Relaxed structures: Sn2GeSi5

Biaxial strain was applied to Sn2GeSi5 in the (100) plane. Positive strain is tensile. Indices refer to the conventional cell of the ordered crystal (Cm). The atoms and the rest of the lattice relaxed, so that the only stress is the imposed one.

Sn2GeSi5 (R3m), -1% biaxial strain in the (100) plane, relaxed in PBEsol:
{"group": "Cm", "cell": {"a": 7.075, "b": 4.019, "c": 26.404, "beta": 95.14}, "sites": [["Ge", "2a", 0.0288, 0.5, 0.5894], ["Ge", "2a", 0.4381, 0, 0.3124], ["Si", "2a", 0.0666, 0, 0.1958], ["Si", "2a", 0.1563, 0.5, 0.9736], ["Si", "2a", 0.1874, 0, 0.5618], ["Si", "2a", 0.189, 0.5, 0.0615], ["Si", "2a", 0.2789, 0, 0.8394], ["Si", "2a", 0.2792, 0.5, 0.3398], ["Si", "2a", 0.3099, 0.5, 0.4281], ["Si", "2a", 0.4074, 0, 0.2213], ["Si", "2a", 0.4075, 0.5, 0.725], ["Si", "2a", 0.438, 0.5, 0.8136], ["Sn", "2a", 0.032, 0, 0.0978], ["Sn", "2a", 0.0641, 0.5, 0.6892], ["Sn", "2a", 0.1532, 0, 0.4639], ["Sn", "2a", 0.3133, 0, 0.9374]]}

Sn2GeSi5 (R3m), +1% biaxial strain in the (100) plane, relaxed in PBEsol:
{"group": "Cm", "cell": {"a": 6.989, "b": 4.1, "c": 26.937, "beta": 94.96}, "sites": [["Ge", "2a", 0.0308, 0.5, 0.5897], ["Ge", "2a", 0.4368, 0, 0.3121], ["Si", "2a", 0.064, 0, 0.1952], ["Si", "2a", 0.1594, 0.5, 0.9739], ["Si", "2a", 0.1853, 0.5, 0.0611], ["Si", "2a", 0.1869, 0, 0.5615], ["Si", "2a", 0.2806, 0, 0.8399], ["Si", "2a", 0.2808, 0.5, 0.3403], ["Si", "2a", 0.3086, 0.5, 0.4279], ["Si", "2a", 0.4071, 0, 0.2217], ["Si", "2a", 0.4094, 0.5, 0.7253], ["Si", "2a", 0.4374, 0.5, 0.8132], ["Sn", "2a", 0.0333, 0, 0.0977], ["Sn", "2a", 0.062, 0.5, 0.6891], ["Sn", "2a", 0.156, 0, 0.4642], ["Sn", "2a", 0.3114, 0, 0.9373]]}

Sn2GeSi5 (R3m), +2% biaxial strain in the (100) plane, relaxed in PBEsol:
{"group": "Cm", "cell": {"a": 6.953, "b": 4.141, "c": 27.204, "beta": 94.9}, "sites": [["Ge", "2a", 0.0315, 0.5, 0.5899], ["Ge", "2a", 0.4364, 0, 0.312], ["Si", "2a", 0.0633, 0, 0.195], ["Si", "2a", 0.1601, 0.5, 0.974], ["Si", "2a", 0.1845, 0.5, 0.0609], ["Si", "2a", 0.1865, 0, 0.5614], ["Si", "2a", 0.2811, 0, 0.8399], ["Si", "2a", 0.2815, 0.5, 0.3405], ["Si", "2a", 0.3081, 0.5, 0.4278], ["Si", "2a", 0.4074, 0, 0.2218], ["Si", "2a", 0.4102, 0.5, 0.7255], ["Si", "2a", 0.4368, 0.5, 0.8131], ["Sn", "2a", 0.0341, 0, 0.0976], ["Sn", "2a", 0.0611, 0.5, 0.6891], ["Sn", "2a", 0.1572, 0, 0.4642], ["Sn", "2a", 0.3105, 0, 0.9372]]}

Sn2GeSi5 (R3m), +2% biaxial strain in the (100) plane, other dimensions held, relaxed in PBEsol:
{"group": "Cm", "cell": {"a": 7.034, "b": 4.141, "c": 27.204, "beta": 95.15}, "sites": [["Ge", "2a", 0.0311, 0.5, 0.5898], ["Ge", "2a", 0.4367, 0, 0.3121], ["Si", "2a", 0.0637, 0, 0.195], ["Si", "2a", 0.1594, 0.5, 0.9739], ["Si", "2a", 0.1851, 0.5, 0.061], ["Si", "2a", 0.187, 0, 0.5614], ["Si", "2a", 0.2807, 0, 0.84], ["Si", "2a", 0.281, 0.5, 0.3405], ["Si", "2a", 0.3086, 0.5, 0.4279], ["Si", "2a", 0.4071, 0, 0.2217], ["Si", "2a", 0.4096, 0.5, 0.7254], ["Si", "2a", 0.4373, 0.5, 0.8131], ["Sn", "2a", 0.0336, 0, 0.0974], ["Sn", "2a", 0.0617, 0.5, 0.6893], ["Sn", "2a", 0.1565, 0, 0.464], ["Sn", "2a", 0.3109, 0, 0.9375]]}
